Crystal record: Ca2InPN4 (Pmn21)

Ca2InPN4 was built from Mg2InPN4 (Pmn21) by replacing Mg by Ca.

How was it computed?
r2SCAN: meta-GGA DFT (our DFT code), gave the structure
HSE06: hybrid DFT (our DFT code), at the r2SCAN geometry
PBEsol: plane-wave DFT (our DFT code), relaxed for itself

Computing times, on virtual CPUs of a shared AMD EPYC server
Method | k-points | One run
r2SCAN (our DFT code) | 4×4×5 | 91 s on 1 CPU
PBEsol (our DFT code) | 4×4×5 | 58 s on 1 CPU
r2SCAN+D4 (our DFT code) | 4×4×5 | 44 s on 1 CPU
DD-RSH-CAM (VASP) | 2×2×3 | not given
HSE06 (our DFT code) | 3×3×3 | 91 s on 1 CPU
One run is the wall time to compute the 16-atom cell from scratch, at fixed geometry with those k-points, plus any analysis of its bands, orbitals and charges, which differs between methods. One run of DD-RSH-CAM (VASP) leaves out the run for its permittivity. Semilocal runs correct the energies, forces and stresses of HSE06 (our DFT code) for a coarse k-mesh, and a single run's time leaves them out.

A machine-learned potential finds that this structure, once disturbed, distorts and gains at least 27 meV per atom. The formation energy's elemental references include orthorhombic P. The HSE06 k-mesh is coarse, which can put its gap about 0.05 eV off.

Where are the atoms?
The crystal is orthorhombic (Pmn21). Its primitive cell in extended XYZ format, in Å:
16
Lattice="6.6415 0 0 0 6.3793 0 0 0 5.403" pbc="T T T"
N 0 3.671 4.827
N 3.321 2.709 2.126
N 0 2.257 1.683
N 3.321 4.122 4.384
N 1.362 1.233 5.009
N 1.958 5.146 2.308
N 5.279 1.233 5.009
N 4.683 5.146 2.308
Ca 1.632 5.259 5.314
Ca 1.689 1.12 2.613
Ca 5.01 5.259 5.314
Ca 4.952 1.12 2.613
P 0 2.141 0.049
P 3.321 4.238 2.75
In 0 4.08 2.698
In 3.321 2.299 5.4

What does the calculation predict?
Property | r2SCAN | HSE06 | PBEsol
Band gap (eV) | 1.29 | 2.12 | 0.98
Formation energy (eV/atom) | −0.864 | n/a | −0.797
Volume per atom (Å³) | 14.31 | n/a | 14.16
Harmonic-mean electron mass (m_e) | 0.281 | 0.291 | 0.275
Harmonic-mean hole mass (m_e) | 2.16 | 2.04 | 2.13

In r2SCAN the gap is direct; the valence edge is mainly N p.

What is known of its stability?
At 0 K, r2SCAN finds no imaginary vibration at the zone centre, though PBEsol finds it unstable against strain.